Relaxed structures: Ti3CN2

In Ti3CN2, one C atom in 4 was replaced by Si, Cl or Ge. All runs used one cell of 24 atoms, in which the atoms and the lattice relaxed.

Ti3CN2 (P21/m), relaxed in r2SCAN:
{"group": "P2_1/m", "cell": {"a": 4.256, "b": 4.256, "c": 6.757, "beta": 108.35}, "sites": [["C", "2e", 0.4158, 0.25, 0.8317], ["N", "2e", 0.0837, 0.25, 0.1674], ["N", "2e", 0.2491, 0.75, 0.4984], ["Ti", "2e", 0.0831, 0.75, 0.1663], ["Ti", "2e", 0.2525, 0.25, 0.505], ["Ti", "2e", 0.4179, 0.75, 0.8359]]}

Ti3CN2 (P21/m), relaxed in PBEsol:
{"group": "P2_1/m", "cell": {"a": 4.228, "b": 4.227, "c": 6.706, "beta": 108.35}, "sites": [["C", "2e", 0.4159, 0.75, 0.832], ["N", "2e", 0.0835, 0.75, 0.1671], ["N", "2e", 0.2492, 0.25, 0.4986], ["Ti", "2e", 0.0831, 0.25, 0.1662], ["Ti", "2e", 0.2516, 0.75, 0.5032], ["Ti", "2e", 0.4172, 0.25, 0.8346]]}

Ti3CN2 (P21/m), relaxed in r2SCAN+D3(BJ)-ATM+SOC:
{"group": "P2_1/m", "cell": {"a": 4.246, "b": 4.246, "c": 6.741, "beta": 108.35}, "sites": [["C", "2e", 0.4158, 0.75, 0.8317], ["N", "2e", 0.0837, 0.75, 0.1674], ["N", "2e", 0.2491, 0.25, 0.4984], ["Ti", "2e", 0.083, 0.25, 0.1662], ["Ti", "2e", 0.2525, 0.75, 0.5049], ["Ti", "2e", 0.4179, 0.25, 0.8358]]}

Ti3CN2 (P21/m), relaxed in HSE06:
{"group": "P2_1/m", "cell": {"a": 4.229, "b": 4.231, "c": 6.723, "beta": 108.32}, "sites": [["C", "2e", 0.4159, 0.75, 0.8315], ["N", "2e", 0.0838, 0.75, 0.1676], ["N", "2e", 0.2492, 0.25, 0.4982], ["Ti", "2e", 0.0834, 0.25, 0.1666], ["Ti", "2e", 0.2531, 0.75, 0.5062], ["Ti", "2e", 0.4183, 0.25, 0.8365]]}

Si substituting for C in Ti3CN2 (P21/m), 1 in 4, relaxed in r2SCAN:
24
Lattice="4.3386 0.0016 4.3293 -4.3386 -0.0016 4.3293 2.1669 -6.4945 0" pbc="T T T"
Ti 2.032 -5.394 1.082
N 2.155 -3.284 1.082
N -0.01 -1.105 1.082
Ti -0.003 -5.427 3.121
N 2.167 -5.407 3.246
N 0 -3.214 3.234
C -2.17 -1.107 3.24
Ti -0.001 -1.09 3.242
Ti 2.169 -3.213 3.267
N 4.339 -3.212 3.26
C 2.169 -1.106 3.254
Ti 4.336 -5.425 3.373
Si -0.003 -5.425 5.412
Ti 2.3 -5.42 5.412
C 4.336 -5.399 5.412
N 2.179 -3.238 5.412
Ti 4.316 -3.241 5.412
Ti 0.033 -3.101 5.412
Ti -2.194 -1.253 5.412
N 0.009 -1.059 5.412
Ti 2.186 -1.099 5.412
N 2.167 -5.407 7.577
Ti 2.169 -3.213 7.556
Ti -0.001 -1.09 7.581

Si substituting for C in Ti3CN2 (P21/m), 1 in 4, relaxed in PBEsol:
24
Lattice="4.3075 0.0022 4.2994 -4.3075 -0.0022 4.2994 2.1505 -6.442 0" pbc="T T T"
Ti 2.013 -5.358 1.075
N 2.144 -3.266 1.075
N -0.008 -1.092 1.075
Ti -0.004 -5.371 3.095
N 2.15 -5.364 3.223
N 0 -3.193 3.216
Ti 2.153 -3.201 3.243
C -2.154 -1.093 3.22
Ti -0.001 -1.08 3.222
C 2.153 -1.091 3.229
Ti 4.304 -5.369 3.354
Si -0.004 -5.385 5.374
Ti 2.287 -5.369 5.374
C 4.304 -5.358 5.374
N 2.16 -3.214 5.374
Ti 4.285 -3.205 5.374
Ti 0.032 -3.065 5.374
Ti -2.177 -1.256 5.374
Ti 2.168 -1.095 5.374
N 0.005 -1.041 5.374
N 2.15 -5.364 7.525
N 0 -3.193 7.533
Ti 2.153 -3.201 7.505
Ti -0.001 -1.08 7.527

Si substituting for C in Ti3CN2 (P21/m), 1 in 4, relaxed in r2SCAN+D3(BJ)-ATM+SOC:
24
Lattice="4.3268 0.0015 4.3179 -4.3268 -0.0015 4.3179 2.1611 -6.4777 0" pbc="T T T"
Ti 2.027 -5.383 1.079
N 2.15 -3.277 1.079
N -0.01 -1.101 1.079
Ti -0.003 -5.411 3.113
N 2.161 -5.393 3.237
N 0 -3.206 3.226
C -2.164 -1.104 3.231
Ti -0.001 -1.087 3.234
C 2.163 -1.102 3.246
Ti 2.163 -3.207 3.258
N 4.327 -3.205 3.251
Ti 4.324 -5.41 3.364
Si -0.003 -5.411 5.397
Ti 2.293 -5.404 5.397
C 4.325 -5.385 5.397
N 2.173 -3.23 5.397
Ti 4.306 -3.231 5.397
Ti 0.03 -3.094 5.397
Ti -2.186 -1.249 5.397
N 0.009 -1.055 5.397
Ti 2.178 -1.097 5.397
Ti 2.163 -3.207 7.537
N 2.161 -5.393 7.557
Ti -0.001 -1.087 7.561

Si substituting for C in Ti3CN2 (P21/m), 1 in 4, relaxed in HSE06:
24
Lattice="4.3137 0.0015 4.3027 -4.3137 -0.0015 4.3027 2.1545 -6.4593 0" pbc="T T T"
Ti 2.015 -5.362 1.076
N 2.146 -3.268 1.076
N -0.006 -1.1 1.076
Ti -0.003 -5.4 3.099
N 2.154 -5.376 3.226
N 0.001 -3.195 3.216
Ti 2.157 -3.188 3.249
C -2.157 -1.102 3.221
Ti -0.001 -1.088 3.22
C 2.157 -1.101 3.233
Ti 4.31 -5.399 3.355
Si -0.004 -5.397 5.378
Ti 2.292 -5.387 5.378
C 4.311 -5.368 5.378
N 2.163 -3.222 5.378
Ti 4.29 -3.235 5.378
Ti 0.037 -3.089 5.378
Ti -2.18 -1.247 5.378
N 0.005 -1.055 5.378
Ti 2.171 -1.086 5.378
N 2.154 -5.376 7.531
N 0.001 -3.195 7.541
Ti 2.157 -3.188 7.508
Ti -0.001 -1.088 7.537

Cl substituting for C in Ti3CN2 (P21/m), 1 in 4, relaxed in r2SCAN:
24
Lattice="4.3363 -0.0042 4.3303 -4.3363 0.0042 4.3303 2.1745 -6.481 0" pbc="T T T"
Ti 1.967 -5.387 1.083
N 2.177 -3.299 1.083
Ti 0.009 -3.213 1.083
N 0.012 -1.08 1.083
Ti 0.006 -5.428 3.051
N 2.175 -5.4 3.245
Ti 0.001 -1.07 3.233
C 2.169 -1.093 3.241
N 0.002 -3.242 3.267
Ti 2.17 -3.231 3.284
C -2.167 -1.089 3.255
Ti 4.343 -5.432 3.445
Cl 0.008 -5.374 5.413
Ti 2.381 -5.434 5.413
C 4.343 -5.395 5.413
N 2.158 -3.257 5.413
Ti 0.004 -2.979 5.413
Ti -2.185 -1.303 5.413
Ti 2.179 -1.114 5.413
N -0.007 -1.009 5.413
Ti 2.17 -3.231 7.541
N 2.175 -5.4 7.581
N 0.002 -3.242 7.559
Ti 0.001 -1.07 7.593

Cl substituting for C in Ti3CN2 (P21/m), 1 in 4, relaxed in PBEsol:
24
Lattice="4.3025 -0.0046 4.2965 -4.3025 0.0046 4.2965 2.1582 -6.4313 0" pbc="T T T"
Ti 1.964 -5.35 1.074
N 2.162 -3.275 1.074
Ti 0.006 -3.192 1.074
N 0.011 -1.072 1.074
Ti 0.007 -5.379 3.038
N 2.159 -5.36 3.219
N 0.003 -3.218 3.242
C -2.15 -1.077 3.23
Ti 0.001 -1.063 3.211
C 2.152 -1.082 3.214
Ti 2.154 -3.214 3.252
Ti 4.309 -5.384 3.407
Ti 2.352 -5.386 5.371
C 4.309 -5.356 5.371
Cl 0.008 -5.333 5.371
N 2.141 -3.232 5.371
Ti 0.007 -2.963 5.371
Ti -2.167 -1.284 5.371
Ti 2.161 -1.102 5.371
N -0.007 -1 5.371
N 2.159 -5.36 7.522
N 0.003 -3.218 7.5
Ti 2.154 -3.214 7.49
Ti 0.001 -1.063 7.531

Cl substituting for C in Ti3CN2 (P21/m), 1 in 4, relaxed in r2SCAN+D3(BJ)-ATM+SOC:
24
Lattice="4.324 -0.0045 4.318 -4.324 0.0045 4.318 2.1688 -6.4647 0" pbc="T T T"
Ti 1.964 -5.375 1.079
N 2.172 -3.292 1.079
Ti 0.011 -3.205 1.079
N 0.012 -1.077 1.079
Ti 0.007 -5.413 3.044
N 2.169 -5.386 3.235
C -2.161 -1.086 3.246
Ti 0.001 -1.067 3.224
C 2.163 -1.09 3.231
N 0.002 -3.234 3.258
Ti 2.164 -3.224 3.274
Ti 4.331 -5.418 3.433
Cl 0.008 -5.36 5.397
Ti 2.373 -5.42 5.397
C 4.331 -5.382 5.397
N 2.152 -3.25 5.397
Ti 0.001 -2.973 5.397
Ti -2.176 -1.297 5.397
Ti 2.172 -1.11 5.397
N -0.007 -1.005 5.397
N 0.002 -3.234 7.537
Ti 2.164 -3.224 7.521
N 2.169 -5.386 7.56
Ti 0.001 -1.067 7.571

Cl substituting for C in Ti3CN2 (P21/m), 1 in 4, relaxed in HSE06:
24
Lattice="4.3099 -0.0057 4.3044 -4.3099 0.0057 4.3044 2.1634 -6.4465 0" pbc="T T T"
Ti 1.953 -5.362 1.076
N 2.165 -3.291 1.076
Ti 0.026 -3.191 1.076
N 0.013 -1.069 1.076
Ti 0.009 -5.401 3.028
N 2.165 -5.369 3.224
N 0.002 -3.227 3.247
C -2.154 -1.083 3.234
Ti 0.001 -1.069 3.219
C 2.156 -1.089 3.223
Ti 2.158 -3.209 3.27
Ti 4.319 -5.407 3.429
Ti 2.375 -5.409 5.381
C 4.319 -5.368 5.381
Cl 0.012 -5.341 5.381
N 2.143 -3.246 5.381
Ti -0.02 -2.957 5.381
Ti -2.164 -1.295 5.381
Ti 2.165 -1.11 5.381
N -0.007 -0.991 5.381
N 2.165 -5.369 7.537
N 0.002 -3.227 7.514
Ti 2.158 -3.209 7.491
Ti 0.001 -1.069 7.542

Ge substituting for C in Ti3CN2 (P21/m), 1 in 4, relaxed in r2SCAN:
24
Lattice="4.3513 0.0026 4.3418 -4.3513 -0.0026 4.3418 2.1718 -6.4983 0" pbc="T T T"
Ti 2.016 -5.398 1.085
N 2.162 -3.29 1.085
N -0.006 -1.108 1.085
Ti -0.005 -5.433 3.111
N 0.001 -3.216 3.248
N 2.171 -5.411 3.254
Ti 2.175 -3.219 3.282
C -2.177 -1.109 3.251
Ti -0.002 -1.088 3.252
C 2.175 -1.107 3.262
Ti 4.346 -5.431 3.402
Ge -0.006 -5.421 5.427
Ti 2.326 -5.429 5.427
C 4.348 -5.402 5.427
N 2.181 -3.239 5.427
Ti 4.32 -3.244 5.427
Ti 0.052 -3.072 5.427
Ti -2.214 -1.273 5.427
N 0.005 -1.051 5.427
Ti 2.2 -1.1 5.427
N 2.171 -5.411 7.6
N 0.001 -3.216 7.607
Ti 2.175 -3.219 7.573
Ti -0.002 -1.088 7.602

Ge substituting for C in Ti3CN2 (P21/m), 1 in 4, relaxed in PBEsol:
24
Lattice="4.3197 0.0031 4.3113 -4.3197 -0.0031 4.3113 2.1553 -6.4469 0" pbc="T T T"
Ti 1.998 -5.363 1.078
N 2.151 -3.274 1.078
N -0.005 -1.095 1.078
Ti -0.005 -5.378 3.086
N 2.155 -5.368 3.231
N 0 -3.197 3.228
C -2.161 -1.095 3.23
Ti -0.002 -1.079 3.232
C 2.159 -1.092 3.237
Ti 2.159 -3.206 3.256
Ti 4.314 -5.375 3.38
Ge -0.006 -5.383 5.389
Ti 2.31 -5.377 5.389
C 4.315 -5.362 5.389
N 2.164 -3.215 5.389
Ti 4.29 -3.208 5.389
Ti 0.046 -3.04 5.389
Ti -2.195 -1.274 5.389
Ti 2.181 -1.095 5.389
N 0.002 -1.033 5.389
N 2.155 -5.368 7.547
Ti 2.159 -3.206 7.522
Ti -0.002 -1.079 7.547
N 0 -3.197 7.551

Ge substituting for C in Ti3CN2 (P21/m), 1 in 4, relaxed in r2SCAN+D3(BJ)-ATM+SOC:
24
Lattice="4.3392 0.0023 4.3305 -4.3392 -0.0023 4.3305 2.1661 -6.4819 0" pbc="T T T"
Ti 2.011 -5.387 1.083
N 2.157 -3.284 1.083
N -0.006 -1.104 1.083
Ti -0.005 -5.418 3.103
N 2.166 -5.397 3.246
N 0 -3.209 3.239
C -2.17 -1.106 3.242
Ti -0.002 -1.085 3.244
Ti 2.169 -3.213 3.272
C 2.169 -1.104 3.253
Ti 4.335 -5.416 3.393
Ge -0.005 -5.407 5.413
Ti 2.319 -5.413 5.413
C 4.336 -5.388 5.413
N 2.176 -3.232 5.413
Ti 4.31 -3.235 5.413
Ti 0.047 -3.065 5.413
Ti -2.205 -1.269 5.413
Ti 2.192 -1.098 5.413
N 0.004 -1.047 5.413
N 2.166 -5.397 7.58
N 0 -3.209 7.587
Ti 2.169 -3.213 7.555
Ti -0.002 -1.085 7.582

Ge substituting for C in Ti3CN2 (P21/m), 1 in 4, relaxed in HSE06:
24
Lattice="4.3276 0.0026 4.3163 -4.3276 -0.0026 4.3163 2.1599 -6.4616 0" pbc="T T T"
Ti 1.997 -5.365 1.079
N 2.154 -3.272 1.079
N -0.002 -1.103 1.079
Ti -0.006 -5.406 3.089
N 2.159 -5.379 3.235
N 0.002 -3.196 3.231
C -2.164 -1.105 3.233
Ti -0.002 -1.084 3.228
C 2.163 -1.103 3.241
Ti 2.163 -3.193 3.266
Ti 4.322 -5.403 3.385
Ge -0.007 -5.391 5.395
Ti 2.317 -5.396 5.395
C 4.323 -5.369 5.395
N 2.166 -3.222 5.395
Ti 4.295 -3.239 5.395
Ti 0.059 -3.059 5.395
Ti -2.199 -1.267 5.395
Ti 2.184 -1.084 5.395
N -0.001 -1.048 5.395
Ti 2.163 -3.193 7.525
N 2.159 -5.379 7.556
N 0.002 -3.196 7.56
Ti -0.002 -1.084 7.563
